Relaxed structures: TaW2

Films of TaW2 with (001) faces were cut to different thicknesses. Each has the bulk's composition, and bare surfaces. Indices refer to the conventional cell of the ordered crystal (C2/m). On the cubic axes of the simpler crystal in which Ta and W aren't told apart, (001) is of the type {310}. The in-plane lattice was held at the bulk's, and all atoms relaxed.

The (001) surface of TaW2 (C2/m), 6.1 Å film, relaxed in r2SCAN (VASP):
6
Lattice="3.2006 0 0 -1.6003 5.0878 0 0 0 18.0276" pbc="T T F"
Ta 1.6 3.628 6.626
W 1.6 0.494 7.541
W 0 2.534 8.502
W 1.6 4.615 9.525
W 1.6 1.567 10.487
Ta 0 3.521 11.402

The (001) surface of TaW2 (C2/m), 6.1 Å film, relaxed in PBEsol (VASP):
6
Lattice="3.1842 0 0 -1.5921 5.0524 0 0 0 18.0276" pbc="T T F"
Ta 1.592 3.59 6.636
W 1.592 0.486 7.545
W 0 2.514 8.511
W 1.592 4.585 9.516
W 1.592 1.561 10.482
Ta 0 3.509 11.391

The (001) surface of TaW2 (C2/m), 18.2 Å film, relaxed in r2SCAN (VASP):
18
Lattice="3.2006 0 0 -1.6003 5.0878 0 0 0 30.148" pbc="T T F"
Ta 1.6 3.618 6.592
W 1.6 0.476 7.512
W 0 2.529 8.468
W 1.6 4.605 9.469
W 1.6 1.526 10.472
Ta 0 3.552 11.503
Ta 0 0.558 12.552
W 1.6 2.592 13.583
W 0 4.602 14.578
W 0 1.582 15.57
W 1.6 3.592 16.565
Ta 1.6 0.538 17.596
Ta 0 2.632 18.645
W 1.6 4.658 19.676
W 1.6 1.578 20.679
W 0 3.655 21.68
W 0 0.619 22.636
Ta 1.6 2.566 23.556

The (001) surface of TaW2 (C2/m), 18.2 Å film, relaxed in PBEsol (VASP):
18
Lattice="3.1842 0 0 -1.5921 5.0524 0 0 0 30.148" pbc="T T F"
Ta 1.592 3.59 6.638
W 1.592 0.482 7.551
W 0 2.515 8.508
W 1.592 4.576 9.501
W 1.592 1.524 10.504
Ta 0 3.536 11.526
Ta 0 0.553 12.565
W 1.592 2.571 13.588
W 0 4.571 14.579
W 0 1.57 15.569
W 1.592 3.569 16.56
Ta 1.592 0.535 17.583
Ta 0 2.604 18.622
W 1.592 4.616 19.644
W 1.592 1.564 20.647
W 0 3.626 21.64
W 0 0.606 22.597
Ta 1.592 2.55 23.51
